Relaxed structures: PtNi2B

Films of PtNi2B were cut with (001) or (010) faces. Each has the bulk's composition, and bare surfaces. Indices refer to the conventional cell of the ordered crystal (Cmcm). The in-plane lattice was held at the bulk's, and all atoms relaxed.

The (001) surface of PtNi2B (Cmcm), 10.5 Å film, relaxed in r2SCAN:
12
Lattice="2.8366 0 0 -1.4183 4.1808 0 0 0 22.5892" pbc="T T F"
Ni 1.418 2.958 6.628
Pt 1.418 0.627 7.736
B 0 2.291 7.825
Ni 1.418 3.014 9.091
Ni 0 1.219 10.009
B 1.418 1.88 11.295
Pt 0 3.582 11.295
Ni 0 1.219 12.58
Ni 1.418 3.014 13.498
B 0 2.291 14.764
Pt 1.418 0.627 14.853
Ni 1.418 2.958 15.961

The (001) surface of PtNi2B (Cmcm), 10.5 Å film, relaxed in PBEsol:
12
Lattice="2.8249 0 0 -1.4124 4.1642 0 0 0 22.5892" pbc="T T F"
Ni 1.412 2.949 6.629
Pt 1.412 0.623 7.744
B 0 2.282 7.834
Ni 1.412 3.007 9.1
Ni 0 1.209 10.006
B 1.412 1.875 11.295
Pt 0 3.567 11.295
Ni 0 1.209 12.583
Ni 1.412 3.007 13.49
Pt 1.412 0.623 14.845
B 0 2.282 14.755
Ni 1.412 2.949 15.961

The (001) surface of PtNi2B (Cmcm), 10.5 Å film, relaxed in r2SCAN+rVV10:
12
Lattice="2.8317 0 0 -1.4158 4.1682 0 0 0 22.5892" pbc="T T F"
Ni 1.416 2.948 6.637
Pt 1.416 0.622 7.751
B 0 2.287 7.838
Ni 1.416 3.006 9.104
Ni 0 1.215 10.011
B 1.416 1.874 11.295
Pt 0 3.575 11.295
Ni 0 1.215 12.579
Ni 1.416 3.006 13.486
Pt 1.416 0.622 14.838
B 0 2.287 14.751
Ni 1.416 2.948 15.952

The (010) surface of PtNi2B (Cmcm), 8.3 Å film, relaxed in r2SCAN:
16
Lattice="7.0416 0 0 0 2.8366 0 0 0 20.0543" pbc="T T F"
Pt 5.281 1.418 6.515
Ni 0.47 0 7.038
Ni 3.051 0 7.038
B 1.76 1.418 7.618
B 5.281 0 8.109
Ni 4.016 1.418 8.859
Ni 6.547 1.418 8.859
Pt 1.76 0 9.344
Pt 5.281 0 10.71
Ni 0.495 1.418 11.195
Ni 3.026 1.418 11.195
B 1.76 0 11.945
B 5.281 1.418 12.436
Ni 3.991 0 13.016
Ni 6.572 0 13.016
Pt 1.76 1.418 13.539

The (010) surface of PtNi2B (Cmcm), 8.3 Å film, relaxed in PBEsol:
16
Lattice="7.0267 0 0 0 2.8249 0 0 0 20.0543" pbc="T T F"
Pt 5.27 1.412 6.535
Ni 0.465 0 7.044
Ni 3.048 0 7.044
B 1.757 1.412 7.644
B 5.27 0 8.126
Ni 3.996 1.412 8.867
Ni 6.544 1.412 8.867
Pt 1.757 0 9.355
Pt 5.27 0 10.7
Ni 0.483 1.412 11.187
Ni 3.031 1.412 11.187
B 1.757 0 11.929
B 5.27 1.412 12.411
Ni 3.979 0 13.01
Ni 6.561 0 13.01
Pt 1.757 1.412 13.52

The (010) surface of PtNi2B (Cmcm), 8.3 Å film, relaxed in r2SCAN+rVV10:
16
Lattice="7.008 0 0 0 2.8317 0 0 0 20.0543" pbc="T T F"
Pt 5.256 1.416 6.521
Ni 0.465 0 7.043
Ni 3.039 0 7.043
B 1.752 1.416 7.626
B 5.256 0 8.116
Ni 3.991 1.416 8.863
Ni 6.521 1.416 8.863
Pt 1.752 0 9.352
Pt 5.256 0 10.703
Ni 0.487 1.416 11.192
Ni 3.017 1.416 11.192
B 1.752 0 11.938
B 5.256 1.416 12.428
Ni 3.969 0 13.011
Ni 6.543 0 13.011
Pt 1.752 1.416 13.533
